Computed properties of La2Ni2O3Se2 (I4/mmm)

This crystal was built from La2Co2O3Se2 (I4/mmm) by replacing Co by Ni.

Method
We optimised the atoms and lattice with plane-wave PBEsol, keeping the symmetry. For comparison we relaxed it with the machine-learned potential MACE-MPA-0 and r2SCAN.

Computing times, on virtual CPUs of a shared Intel Xeon (Granite Rapids) server
Method | k-points | One run
PBEsol | 8×8×8 | 1.9 min on 1 CPU
r2SCAN | 8×8×8 | 90 s on 1 CPU
MACE-MPA-0 | n/a | under 1 s on 1 CPU
One run is the wall time to compute the 9-atom cell from scratch, at fixed geometry with those k-points, plus any analysis of its bands, orbitals and charges, which differs between methods.

The density of states is a broadened average over interpolated bands, and can be 20% or more from the value at the Fermi level itself. The properties listed below are for a state with no moment on Ni.

Properties
Property | Method and value
Formation energy (eV/atom) | PBEsol gives −1.907
Volume per atom (Å³) | PBEsol gives 15.18, MACE-MPA-0 gives 18.36, r2SCAN gives 15.91
Bulk modulus (GPa) | PBEsol gives 104, MACE-MPA-0 gives 129
Density of states at E_F (states/eV per atom) | PBEsol gives 0.52, r2SCAN gives 0.56
Shear modulus (GPa) | PBEsol gives 39, MACE-MPA-0 gives 57
Debye temperature from elasticity (K) | PBEsol gives 311, MACE-MPA-0 gives 389
Highest phonon at Γ (cm⁻¹) | PBEsol gives 438, MACE-MPA-0 gives 504

It has no band gap in PBEsol.

Stability
At 0 K, PBEsol finds no imaginary vibration at the zone centre.

Structure
The crystal is tetragonal (I4/mmm). Its primitive cell in POSCAR format:
La2Ni2O3Se2
1.0
0 -4.0208 0
-4.0208 0 0
2.0104 -2.0104 -8.4513
O Ni Se La
3 2 2 2
Direct
0.25 0.25 0.5
0.75 0.75 0.5
0.5 0.5 0
0.5 0 0
0 0.5 0
0.9094 0.0906 0.1812
0.0906 0.9094 0.8188
0.3234 0.6766 0.3532
0.6766 0.3234 0.6468